Relaxed structures: CaMgPO4F

In CaMgPO4F, every Ca atom was replaced by Sr or Ba. Each began in the structure of CaMgPO4F, and the atoms and the lattice relaxed within its symmetry.

CaMgPO4F (C2/c), relaxed in TM (VASP):
{"group": "C2/c", "cell": {"a": 6.504, "b": 8.758, "c": 6.867, "beta": 112.37}, "sites": [["Ca", "4e", 0, 0.339, 0.75], ["F", "4e", 0, 0.0846, 0.75], ["Mg", "4a", 0, 0, 0], ["O", "8f", 0.11, 0.2184, 0.1302], ["O", "8f", 0.171, 0.4265, 0.4139], ["P", "4e", 0, 0.3198, 0.25]]}

CaMgPO4F (C2/c), relaxed in PBEsol0 (our DFT code):
{"group": "C2/c", "cell": {"a": 6.472, "b": 8.673, "c": 6.88, "beta": 112.49}, "sites": [["Ca", "4e", 0, 0.3372, 0.75], ["F", "4e", 0, 0.0844, 0.75], ["Mg", "4a", 0, 0, 0], ["O", "8f", 0.1088, 0.2195, 0.1314], ["O", "8f", 0.1707, 0.428, 0.4096], ["P", "4e", 0, 0.3208, 0.25]]}

CaMgPO4F (C2/c), relaxed in HSE06 (our DFT code):
{"group": "C2/c", "cell": {"a": 6.54, "b": 8.733, "c": 6.966, "beta": 112.52}, "sites": [["Ca", "4e", 0, 0.3365, 0.75], ["F", "4e", 0, 0.0831, 0.75], ["Mg", "4a", 0, 0, 0], ["O", "8f", 0.1069, 0.2204, 0.1315], ["O", "8f", 0.1705, 0.4284, 0.4069], ["P", "4e", 0, 0.3214, 0.25]]}

CaMgPO4F (C2/c), relaxed in WC (SIESTA):
{"group": "C2/c", "cell": {"a": 6.487, "b": 8.789, "c": 6.862, "beta": 111.96}, "sites": [["Ca", "4e", 0, 0.339, 0.75], ["F", "4e", 0, 0.0888, 0.75], ["Mg", "4a", 0, 0, 0], ["O", "8f", 0.113, 0.2181, 0.1307], ["O", "8f", 0.1688, 0.4275, 0.4158], ["P", "4e", 0, 0.3201, 0.25]]}

SrMgPO4F (C2/c), relaxed in PBEsol (our DFT code):
{"group": "C2/c", "cell": {"a": 6.663, "b": 8.982, "c": 7.007, "beta": 111.84}, "sites": [["F", "4e", 0, 0.0756, 0.75], ["Mg", "4a", 0, 0, 0], ["O", "8f", 0.1012, 0.2157, 0.1268], ["O", "8f", 0.1716, 0.4183, 0.405], ["P", "4e", 0, 0.3151, 0.25], ["Sr", "4e", 0, 0.3385, 0.75]]}

SrMgPO4F (C2/c), relaxed in PBEsol0 (our DFT code):
{"group": "C2/c", "cell": {"a": 6.62, "b": 8.924, "c": 6.962, "beta": 111.86}, "sites": [["F", "4e", 0, 0.0746, 0.75], ["Mg", "4a", 0, 0, 0], ["O", "8f", 0.1003, 0.2156, 0.127], ["O", "8f", 0.1715, 0.4174, 0.4038], ["P", "4e", 0, 0.3147, 0.25], ["Sr", "4e", 0, 0.3381, 0.75]]}

SrMgPO4F (C2/c), relaxed in HSE06 (our DFT code):
{"group": "C2/c", "cell": {"a": 6.691, "b": 8.989, "c": 7.041, "beta": 111.82}, "sites": [["F", "4e", 0, 0.0734, 0.75], ["Mg", "4a", 0, 0, 0], ["O", "8f", 0.099, 0.2161, 0.1274], ["O", "8f", 0.1708, 0.4174, 0.4015], ["P", "4e", 0, 0.315, 0.25], ["Sr", "4e", 0, 0.3377, 0.75]]}

BaMgPO4F (C2/c), unstable to distortion according to a learned potential, relaxed in PBEsol (our DFT code):
{"group": "C2/c", "cell": {"a": 6.87, "b": 9.244, "c": 7.123, "beta": 110.64}, "sites": [["Ba", "4e", 0, 0.3415, 0.75], ["F", "4e", 0, 0.0665, 0.75], ["Mg", "4a", 0, 0, 0], ["O", "8f", 0.0927, 0.2075, 0.1233], ["O", "8f", 0.1698, 0.4043, 0.3959], ["P", "4e", 0, 0.3053, 0.25]]}

BaMgPO4F (C2/c), unstable to distortion according to a learned potential, relaxed in TM (VASP):
{"group": "C2/c", "cell": {"a": 6.861, "b": 9.259, "c": 7.101, "beta": 110.7}, "sites": [["Ba", "4e", 0, 0.3423, 0.75], ["F", "4e", 0, 0.0659, 0.75], ["Mg", "4a", 0, 0, 0], ["O", "8f", 0.0925, 0.2061, 0.1229], ["O", "8f", 0.1712, 0.4023, 0.3973], ["P", "4e", 0, 0.3038, 0.25]]}

BaMgPO4F (C2/c), unstable to distortion according to a learned potential, relaxed in PBEsol0 (our DFT code):
{"group": "C2/c", "cell": {"a": 6.833, "b": 9.192, "c": 7.079, "beta": 110.58}, "sites": [["Ba", "4e", 0, 0.3414, 0.75], ["F", "4e", 0, 0.0655, 0.75], ["Mg", "4a", 0, 0, 0], ["O", "8f", 0.0916, 0.207, 0.1235], ["O", "8f", 0.1693, 0.4029, 0.3944], ["P", "4e", 0, 0.3044, 0.25]]}

BaMgPO4F (C2/c), unstable to distortion according to a learned potential, relaxed in HSE06 (our DFT code):
{"group": "C2/c", "cell": {"a": 6.917, "b": 9.261, "c": 7.144, "beta": 110.34}, "sites": [["Ba", "4e", 0, 0.3418, 0.75], ["F", "4e", 0, 0.065, 0.75], ["Mg", "4a", 0, 0, 0], ["O", "8f", 0.091, 0.2067, 0.124], ["O", "8f", 0.1674, 0.4021, 0.3926], ["P", "4e", 0, 0.3038, 0.25]]}

BaMgPO4F (C2/c), unstable to distortion according to a learned potential, relaxed in WC (SIESTA):
{"group": "C2/c", "cell": {"a": 6.832, "b": 9.302, "c": 7.083, "beta": 109.86}, "sites": [["Ba", "4e", 0, 0.342, 0.75], ["F", "4e", 0, 0.0692, 0.75], ["Mg", "4a", 0, 0, 0], ["O", "8f", 0.0949, 0.2067, 0.1218], ["O", "8f", 0.1694, 0.4035, 0.3991], ["P", "4e", 0, 0.3051, 0.25]]}

SrMgPO4F (C2/c), held on the lattice of CaMgPO4F, relaxed in r2SCAN (our DFT code):
{"group": "C2/c", "cell": {"a": 6.517, "b": 8.733, "c": 6.917, "beta": 112.48}, "sites": [["F", "4e", 0, 0.0732, 0.75], ["Mg", "4a", 0, 0, 0], ["O", "8f", 0.103, 0.2141, 0.1269], ["O", "8f", 0.1743, 0.4173, 0.4102], ["P", "4e", 0, 0.3137, 0.25], ["Sr", "4e", 0, 0.3387, 0.75]]}

SrMgPO4F (C2/c), held on the lattice of CaMgPO4F, relaxed in PBEsol (our DFT code):
{"group": "C2/c", "cell": {"a": 6.515, "b": 8.725, "c": 6.93, "beta": 112.46}, "sites": [["F", "4e", 0, 0.0747, 0.75], ["Mg", "4a", 0, 0, 0], ["O", "8f", 0.1043, 0.2143, 0.1268], ["O", "8f", 0.1742, 0.4186, 0.4113], ["P", "4e", 0, 0.3142, 0.25], ["Sr", "4e", 0, 0.339, 0.75]]}

SrMgPO4F (C2/c), held on the lattice of CaMgPO4F, relaxed in PBEsol0 (our DFT code):
{"group": "C2/c", "cell": {"a": 6.472, "b": 8.673, "c": 6.88, "beta": 112.49}, "sites": [["F", "4e", 0, 0.0738, 0.75], ["Mg", "4a", 0, 0, 0], ["O", "8f", 0.1034, 0.2142, 0.1269], ["O", "8f", 0.1742, 0.4178, 0.4101], ["P", "4e", 0, 0.3138, 0.25], ["Sr", "4e", 0, 0.3387, 0.75]]}

SrMgPO4F (C2/c), held on the lattice of CaMgPO4F, relaxed in HSE06 (our DFT code):
{"group": "C2/c", "cell": {"a": 6.54, "b": 8.734, "c": 6.966, "beta": 112.52}, "sites": [["F", "4e", 0, 0.0726, 0.75], ["Mg", "4a", 0, 0, 0], ["O", "8f", 0.1022, 0.2147, 0.1276], ["O", "8f", 0.1737, 0.4179, 0.4075], ["P", "4e", 0, 0.3141, 0.25], ["Sr", "4e", 0, 0.3381, 0.75]]}
